Relaxed structures: Cr2C

Films of Cr2C with (10-10) faces were cut to different thicknesses. Each has the bulk's composition, and bare surfaces. The in-plane lattice was held at the bulk's, and all atoms relaxed.

The (10-10) surface of Cr2C (P-3m1), 4.9 Å film, relaxed in PBEsol (Quantum ESPRESSO) (doubtful):
6
Lattice="2.7969 0 0 0 4.2143 0 0 0 17.0425" pbc="T T F"
Cr 0 3.391 6.864
C 1.398 2.165 7.175
Cr 0 1.042 8.009
Cr 1.398 3.173 9.034
C 0 2.049 9.867
Cr 1.398 0.823 10.179

The (10-10) surface of Cr2C (P-3m1), 7.3 Å film, relaxed in PBEsol (Quantum ESPRESSO) (doubtful):
9
Lattice="2.7969 0 0 0 4.2143 0 0 0 19.4679" pbc="T T F"
Cr 0 3.431 6.861
C 1.398 2.208 7.172
Cr 0 1.119 8.029
Cr 1.398 3.233 9.033
C 0 2.107 9.734
Cr 1.398 0.981 10.435
Cr 0 3.095 11.439
C 1.398 2.006 12.296
Cr 0 0.783 12.607

The (10-10) surface of Cr2C (P-3m1), 9.7 Å film, relaxed in PBEsol (Quantum ESPRESSO) (doubtful):
12
Lattice="2.7969 0 0 0 4.2143 0 0 0 21.8934" pbc="T T F"
Cr 0 3.439 6.849
C 1.398 2.221 7.172
Cr 0 1.144 8.052
Cr 1.398 3.263 9.008
C 0 2.141 9.724
Cr 1.398 1.056 10.473
Cr 0 3.158 11.42
C 1.398 2.073 12.17
Cr 0 0.951 12.886
Cr 1.398 3.07 13.842
C 0 1.994 14.721
Cr 1.398 0.775 15.045

The (10-10) surface of Cr2C (P-3m1), 12.1 Å film, relaxed in PBEsol (Quantum ESPRESSO) (doubtful):
15
Lattice="2.7969 0 0 0 4.2143 0 0 0 24.3189" pbc="T T F"
Cr 0 3.425 6.843
C 1.398 2.208 7.172
Cr 0 1.14 8.065
Cr 1.398 3.255 8.993
C 0 2.141 9.727
Cr 1.398 1.064 10.512
Cr 0 3.189 11.393
C 1.398 2.107 12.159
Cr 0 1.025 12.926
Cr 1.398 3.15 13.807
C 0 2.073 14.592
Cr 1.398 0.96 15.326
Cr 0 3.075 16.254
C 1.398 2.006 17.147
Cr 0 0.79 17.476
